Relaxed structures: TaPt2SSe5

One point defect at a time was put into TaPt2SSe5: Se vacancy (site 5 of 5); Pt vacancy (next to 3 S and 3 Se); Ta interstitial. The perfect cell has 36 atoms. Its lattice was held, and the atoms relaxed.

TaPt2SSe5 (P3m1), relaxed in r2SCAN+D3(BJ):
{"group": "P3m1", "cell": {"a": 3.614, "c": 17.066}, "sites": [["Pt", "1a", 0, 0, 0.3471], ["Pt", "1a", 0, 0, 0.6542], ["S", "1b", "1/3", "2/3", 0.4179], ["Se", "1b", "1/3", "2/3", 0.0936], ["Se", "1b", "1/3", "2/3", 0.7342], ["Se", "1c", "2/3", "1/3", 0.2683], ["Se", "1c", "2/3", "1/3", 0.5749], ["Se", "1c", "2/3", "1/3", 0.9087], ["Ta", "1a", 0, 0, 0.001]]}

A neutral Se vacancy (site 5 of 5) in TaPt2SSe5 (P3m1), 36-atom cell, relaxed in r2SCAN+D3(BJ):
{"group": "P3m1", "cell": {"a": 7.228, "c": 17.066}, "sites": [["Pt", "1b", "1/3", "2/3", 0.3516], ["Pt", "1b", "1/3", "2/3", 0.6521], ["Pt", "3d", 0.3325, 0.1663, 0.651], ["Pt", "3d", 0.3334, 0.1667, 0.3499], ["S", "1a", 0, 0, 0.4206], ["S", "3d", 0.5015, 0.0029, 0.4215], ["Se", "1a", 0, 0, 0.0921], ["Se", "1c", "2/3", "1/3", 0.2706], ["Se", "1c", "2/3", "1/3", 0.5736], ["Se", "1c", "2/3", "1/3", 0.907], ["Se", "3d", 0.0002, 0.5001, 0.092], ["Se", "3d", 0.1651, 0.3302, 0.5747], ["Se", "3d", 0.1665, 0.333, 0.9067], ["Se", "3d", 0.1675, 0.3351, 0.2715], ["Se", "3d", 0.5, 0.0001, 0.7326], ["Ta", "1b", "1/3", "2/3", 0.9988], ["Ta", "3d", 0.3341, 0.167, 0.9995]]}

A neutral Se vacancy (site 5 of 5) in TaPt2SSe5 (P3m1), 36-atom cell, relaxed in rVV10:
{"group": "P3m1", "cell": {"a": 7.381, "c": 16.936}, "sites": [["Pt", "1b", "1/3", "2/3", 0.351], ["Pt", "1b", "1/3", "2/3", 0.653], ["Pt", "3d", 0.3328, 0.1664, 0.6516], ["Pt", "3d", 0.3334, 0.1667, 0.3492], ["S", "1a", 0, 0, 0.4218], ["S", "3d", 0.5017, 0.0035, 0.4228], ["Se", "1a", 0, 0, 0.0949], ["Se", "1c", "2/3", "1/3", 0.2677], ["Se", "1c", "2/3", "1/3", 0.5706], ["Se", "1c", "2/3", "1/3", 0.906], ["Se", "3d", 0, 0.5, 0.0941], ["Se", "3d", 0.165, 0.3301, 0.5734], ["Se", "3d", 0.1666, 0.3332, 0.905], ["Se", "3d", 0.1675, 0.335, 0.2688], ["Se", "3d", 0.5004, 0.0008, 0.7353], ["Ta", "1b", "1/3", "2/3", 0.9995], ["Ta", "3d", 0.3325, 0.1662, 0.9998]]}

A neutral Pt vacancy (next to 3 S and 3 Se) in TaPt2SSe5 (P3m1), 36-atom cell, relaxed in r2SCAN+D3(BJ):
{"group": "P3m1", "cell": {"a": 7.228, "c": 17.066}, "sites": [["Pt", "1a", 0, 0, 0.6446], ["Pt", "3d", 0.0019, 0.501, 0.3614], ["Pt", "3d", 0.5005, 0.001, 0.643], ["S", "1c", "2/3", "1/3", 0.4304], ["S", "3d", 0.1727, 0.3454, 0.4316], ["Se", "1b", "1/3", "2/3", 0.2822], ["Se", "1b", "1/3", "2/3", 0.5601], ["Se", "1b", "1/3", "2/3", 0.9083], ["Se", "1c", "2/3", "1/3", 0.0929], ["Se", "1c", "2/3", "1/3", 0.7254], ["Se", "3d", 0.1668, 0.3336, 0.0931], ["Se", "3d", 0.168, 0.3359, 0.7237], ["Se", "3d", 0.332, 0.166, 0.5654], ["Se", "3d", 0.3328, 0.1664, 0.9073], ["Se", "3d", 0.3508, 0.1754, 0.2767], ["Ta", "1a", 0, 0, 0.0008], ["Ta", "3d", 0.5014, 0.0028, 0.0002]]}

A neutral Pt vacancy (next to 3 S and 3 Se) in TaPt2SSe5 (P3m1), 36-atom cell, relaxed in rVV10:
{"group": "P3m1", "cell": {"a": 7.381, "c": 16.936}, "sites": [["Pt", "1a", 0, 0, 0.6473], ["Pt", "3d", 0.0019, 0.501, 0.3556], ["Pt", "3d", 0.5007, 0.0015, 0.6461], ["S", "1c", "2/3", "1/3", 0.4264], ["S", "3d", 0.1719, 0.3439, 0.4277], ["Se", "1b", "1/3", "2/3", 0.2744], ["Se", "1b", "1/3", "2/3", 0.5608], ["Se", "1b", "1/3", "2/3", 0.9099], ["Se", "1c", "2/3", "1/3", 0.099], ["Se", "1c", "2/3", "1/3", 0.7309], ["Se", "3d", 0.167, 0.334, 0.0963], ["Se", "3d", 0.1678, 0.3356, 0.7287], ["Se", "3d", 0.332, 0.166, 0.9065], ["Se", "3d", 0.3321, 0.166, 0.5656], ["Se", "3d", 0.3393, 0.1696, 0.2715], ["Ta", "1a", 0, 0, 0.0035], ["Ta", "3d", 0.5047, 0.0094, 0.0019]]}

A neutral Ta interstitial in TaPt2SSe5 (P3m1), 36-atom cell, relaxed in r2SCAN+D3(BJ):
{"group": "P3m1", "cell": {"a": 7.228, "c": 17.066}, "sites": [["Pt", "1b", "1/3", "2/3", 0.3456], ["Pt", "1b", "1/3", "2/3", 0.6475], ["Pt", "3d", 0.3293, 0.1647, 0.6525], ["Pt", "3d", 0.333, 0.1665, 0.3467], ["S", "1a", 0, 0, 0.4175], ["S", "3d", 0.0018, 0.5009, 0.4175], ["Se", "1a", 0, 0, 0.0723], ["Se", "1a", 0, 0, 0.7328], ["Se", "1c", "2/3", "1/3", 0.2682], ["Se", "1c", "2/3", "1/3", 0.5742], ["Se", "1c", "2/3", "1/3", 0.8936], ["Se", "3d", 0.0018, 0.5009, 0.1021], ["Se", "3d", 0.0037, 0.5018, 0.7365], ["Se", "3d", 0.1645, 0.329, 0.5713], ["Se", "3d", 0.1658, 0.3316, 0.2673], ["Se", "3d", 0.1668, 0.3337, 0.9162], ["Ta", "1b", "1/3", "2/3", 0.0092], ["Ta", "1b", "1/3", "2/3", 0.8217], ["Ta", "3d", 0.3884, 0.1942, 0.0028]]}

A neutral Ta interstitial in TaPt2SSe5 (P3m1), 36-atom cell, relaxed in rVV10:
{"group": "P3m1", "cell": {"a": 7.381, "c": 16.936}, "sites": [["Pt", "1b", "1/3", "2/3", 0.3462], ["Pt", "1b", "1/3", "2/3", 0.6448], ["Pt", "3d", 0.3286, 0.1643, 0.6488], ["Pt", "3d", 0.3329, 0.1665, 0.3477], ["S", "1a", 0, 0, 0.4202], ["S", "3d", 0.0023, 0.5012, 0.4201], ["Se", "1a", 0, 0, 0.0769], ["Se", "1a", 0, 0, 0.7317], ["Se", "1c", "2/3", "1/3", 0.2673], ["Se", "1c", "2/3", "1/3", 0.5689], ["Se", "1c", "2/3", "1/3", 0.8938], ["Se", "3d", 0.0004, 0.5002, 0.7371], ["Se", "3d", 0.0033, 0.5017, 0.1059], ["Se", "3d", 0.1646, 0.3293, 0.9165], ["Se", "3d", 0.1656, 0.3311, 0.5661], ["Se", "3d", 0.1656, 0.3313, 0.2658], ["Ta", "1b", "1/3", "2/3", 0.0076], ["Ta", "1b", "1/3", "2/3", 0.8224], ["Ta", "3d", 0.3892, 0.1946, 0.0058]]}
